Relaxed structures: Nd2FeCoO6

Hydrostatic pressure was applied to Nd2FeCoO6. The atoms and the lattice relaxed at each pressure.

Nd2FeCoO6 (P4/mmm), at 5 GPa, spin-polarized, relaxed in PBEsol (VASP):
{"group": "P4/mmm", "cell": {"a": 3.734, "c": 7.376}, "sites": [["Co", "1c", 0.5, 0.5, 0], ["Fe", "1d", 0.5, 0.5, 0.5], ["Nd", "2g", 0, 0, 0.2425], ["O", "2e", 0, 0.5, 0.5], ["O", "2f", 0, 0.5, 0], ["O", "2h", 0.5, 0.5, 0.2486]]}

Nd2FeCoO6 (P4/mmm), at 10 GPa, spin-polarized, relaxed in PBEsol (VASP):
{"group": "P4/mmm", "cell": {"a": 3.706, "c": 7.321}, "sites": [["Co", "1c", 0.5, 0.5, 0], ["Fe", "1d", 0.5, 0.5, 0.5], ["Nd", "2g", 0, 0, 0.2427], ["O", "2e", 0, 0.5, 0.5], ["O", "2f", 0, 0.5, 0], ["O", "2h", 0.5, 0.5, 0.2487]]}

Nd2FeCoO6 (P4/mmm), at 15 GPa, spin-polarized, relaxed in PBEsol (VASP):
{"group": "P4/mmm", "cell": {"a": 3.68, "c": 7.294}, "sites": [["Co", "1c", 0.5, 0.5, 0], ["Fe", "1d", 0.5, 0.5, 0.5], ["Nd", "2g", 0, 0, 0.2432], ["O", "2e", 0, 0.5, 0.5], ["O", "2f", 0, 0.5, 0], ["O", "2h", 0.5, 0.5, 0.2487]]}
